Relaxed structures: LaH2

In LaH2, every La atom was replaced by Ti, Zr or Lu. Each began in the structure of LaH2, and the atoms and the lattice relaxed within its symmetry.

LuH2 (Fm-3m), held on the lattice of LaH2, relaxed in PBE (GPAW):
{"group": "Fm-3m", "cell": {"a": 5.66}, "sites": [["H", "8c", 0.25, 0.25, 0.25], ["Lu", "4a", 0, 0, 0]]}
